Computed properties of Ta5Ag3 (C2/m)

Ta5Ag3 was modelled from Mo5Ag3 (C2/m; itself made from Mo by substitution) by replacing Mo by Ta.

How was it computed?
r2SCAN: meta-GGA DFT (VASP), gave the structure
PBEsol: plane-wave DFT (VASP), relaxed for itself
PET-OMat-S: machine-learned potential, relaxed for itself

Computing times, on virtual CPUs of a shared Intel Xeon server
Method | k-points | One run
r2SCAN (VASP) | 9×9×7 | 3.5 min on 6 CPUs
PBEsol (VASP) | 9×9×7 | 3.8 min on 2 CPUs
LAK (VASP) | 9×9×7 | 4.1 min on 6 CPUs
PET-OMat-S | n/a | under 1 s on 1 CPU
One run is the wall time to compute the 8-atom cell from scratch, at fixed geometry with those k-points, plus any analysis of its bands, orbitals and charges, which differs between methods.

The density of states is a broadened average over interpolated bands, and can be 20% or more from the value at the Fermi level itself.

Where are the atoms?
{"space_group": "C2/m (No. 12)", "abc_angstrom": [10.162, 4.705, 6.45], "angles": [90, 112.81, 90], "sites": [["Ta", "4i", 0.4826, 0, 0.2343], ["Ta", "4i", 0.7525, 0, 0.1345], ["Ta", "2c", 0, 0, 0.5], ["Ag", "2a", 0, 0, 0], ["Ag", "4i", 0.2493, 0, 0.386]]}

What does the calculation predict?
Method | Formation energy (eV/atom) | Volume per atom (Å³) | Density of states at E_F (states/eV per atom)
r2SCAN | 0.430 | 17.77 | 0.81
PBEsol | 0.374 | 17.32 | 0.85
PET-OMat-S | 0.387 | 18.06 | n/a

It has no band gap in r2SCAN, and the states at the Fermi level are mainly Ta d.

What is known of its stability?
At 0 K, PET-OMat-S finds it unstable, with imaginary vibration at the zone centre (down to 27i cm⁻¹). In r2SCAN it is unstable against its elements.